Relaxed structures: PdNiSi2

A uniaxial stress strained PdNiSi2 along [001]. Positive strain is tensile. Indices refer to the conventional cell of the ordered crystal (P21). The atoms and the rest of the lattice relaxed, so that the only stress is the imposed one.

PdNiSi2 (P21), -0.75% uniaxial strain along [001], relaxed in PBEsol (Quantum ESPRESSO) (doubtful):
{"group": "P2_1", "cell": {"a": 4.505, "b": 4.843, "c": 4.63, "beta": 92.36}, "sites": [["Ni", "2a", 0.1231, 0.3387, 0.8199], ["Pd", "2a", 0.3902, 0.1445, 0.3323], ["Si", "2a", 0.0932, 0.862, 0.684], ["Si", "2a", 0.3708, 0.6548, 0.152]]}

PdNiSi2 (P21), -1.5% uniaxial strain along [001], relaxed in PBEsol (Quantum ESPRESSO) (doubtful):
{"group": "P2_1", "cell": {"a": 4.513, "b": 4.865, "c": 4.595, "beta": 92.27}, "sites": [["Ni", "2a", 0.1224, 0.3379, 0.8224], ["Pd", "2a", 0.392, 0.1442, 0.3348], ["Si", "2a", 0.0915, 0.8618, 0.6833], ["Si", "2a", 0.37, 0.656, 0.1513]]}

PdNiSi2 (P21), -2.25% uniaxial strain along [001], relaxed in PBEsol (Quantum ESPRESSO) (doubtful):
{"group": "P2_1", "cell": {"a": 4.519, "b": 4.895, "c": 4.56, "beta": 92.19}, "sites": [["Ni", "2a", 0.1221, 0.337, 0.8247], ["Pd", "2a", 0.3933, 0.1437, 0.3372], ["Si", "2a", 0.0901, 0.8619, 0.6826], ["Si", "2a", 0.369, 0.6574, 0.1503]]}

PdNiSi2 (P21), -2.25% uniaxial strain along [001], other dimensions held, relaxed in PBEsol (Quantum ESPRESSO) (doubtful):
{"group": "P2_1", "cell": {"a": 4.497, "b": 4.826, "c": 4.56, "beta": 92.4}, "sites": [["Ni", "2a", 0.1219, 0.3389, 0.8216], ["Pd", "2a", 0.3919, 0.1442, 0.3343], ["Si", "2a", 0.092, 0.8617, 0.6837], ["Si", "2a", 0.3699, 0.6551, 0.1519]]}
